Relaxed structures: Ge4SSe3

In Ge4SSe3, every Ge atom was replaced by Cd or Sn. Each began in the structure of Ge4SSe3, and the atoms and the lattice relaxed within its symmetry.

Cd4SSe3 (P4/mmm), relaxed in rVV10:
{"group": "P4/mmm", "cell": {"a": 4.04, "c": 11.437}, "sites": [["Cd", "1a", 0, 0, 0], ["Cd", "1b", 0, 0, 0.5], ["Cd", "2h", 0.5, 0.5, 0.2416], ["S", "1c", 0.5, 0.5, 0], ["Se", "1d", 0.5, 0.5, 0.5], ["Se", "2g", 0, 0, 0.2468]]}

Sn4SSe3 (Pm), relaxed in rVV10:
{"group": "Pm", "cell": {"a": 4.558, "b": 4.2, "c": 11.75, "beta": 90.19}, "sites": [["S", "1b", 0.0224, 0.5, 0.6471], ["Se", "1a", 0.5268, 0, 0.8541], ["Se", "1a", 0.9703, 0, 0.3585], ["Se", "1b", 0.4656, 0.5, 0.1466], ["Sn", "1a", 0.6445, 0, 0.6184], ["Sn", "1a", 0.878, 0, 0.1197], ["Sn", "1b", 0.1097, 0.5, 0.8718], ["Sn", "1b", 0.3827, 0.5, 0.3837]]}

Sn4SSe3 (Pm), held on the lattice of Ge4SSe3, relaxed in rVV10:
{"group": "Pm", "cell": {"a": 4.509, "b": 3.888, "c": 11.138, "beta": 90.43}, "sites": [["S", "1b", 0.0279, 0.5, 0.6438], ["Se", "1a", 0.5286, 0, 0.8574], ["Se", "1a", 0.9671, 0, 0.3606], ["Se", "1b", 0.4629, 0.5, 0.1437], ["Sn", "1a", 0.6319, 0, 0.6128], ["Sn", "1a", 0.8909, 0, 0.1122], ["Sn", "1b", 0.0977, 0.5, 0.8788], ["Sn", "1b", 0.3931, 0.5, 0.3907]]}
